Computed properties of SnPtS2Se2 (C2)

The starting structure is that of SnS2 (I-42d), with 1/2 of the Sn replaced by Pt and 1/2 of the S replaced by Se in one ordered arrangement.

Our DFT code relaxed the cell in PBEsol, with our DFT code's soft PAW datasets, plane waves to 420 eV, Gaussian smearing of 0.1 eV. That geometry also served for the hybrid HSE06 (our DFT code) and the hybrid HISS (our DFT code). A copy was also relaxed with the machine-learned potential PET-OMAD-S.

Computing times, on virtual CPUs of a shared AMD EPYC server
Method | k-points | One run
PBEsol (our DFT code) | 9×9×9 | 3.1 min on 1 CPU
TM (VASP) | 9×9×9 | not given
r2SCAN (VASP) | 9×9×9 | not given
HISS (our DFT code) | 5×5×5 | 2.5 min on 2 CPUs
HSE06 (our DFT code) | 5×5×5 | 2.5 min on 2 CPUs
PET-OMAD-S | n/a | under 1 s on 1 CPU
One run is the wall time to compute the 6-atom cell from scratch, at fixed geometry with those k-points, plus any analysis of its bands, orbitals and charges, which differs between methods.

Spin-orbit coupling is left out of the properties listed below, though the crystal holds Pt. The formation energy's elemental references include the S8 molecule. HISS is a doubly range-separated hybrid on PBE, with exact exchange only at middle range.

Property | PBEsol | HSE06 | PET-OMAD-S | HISS
Band gap (eV) | 0.00 | 0.32 | n/a | 0.57
Formation energy (eV/atom) | −0.175 | n/a | −0.176 | n/a
Volume per atom (Å³) | 23.69 | n/a | 23.20 | n/a

It has no band gap in PBEsol.

At 0 K, PET-OMAD-S finds almost no stiffness against one strain.

{"space_group": "C2 (No. 5)", "abc_angstrom": [8.354, 8.077, 4.944], "angles": [90, 121.53, 90], "sites": [["S", "4c", 0.2593, 0.8007, 0.0074], ["Se", "4c", 0.2869, 0.1529, 0.6487], ["Sn", "2a", 0, 0.0752, 0], ["Pt", "2b", 0, 0.7677, 0.5]]}

Sn has 4 S at 2.73 to 3.09 and 2 Se at 2.90 Å; Pt has 2 S at 2.32 and 2 Se at 2.44 Å.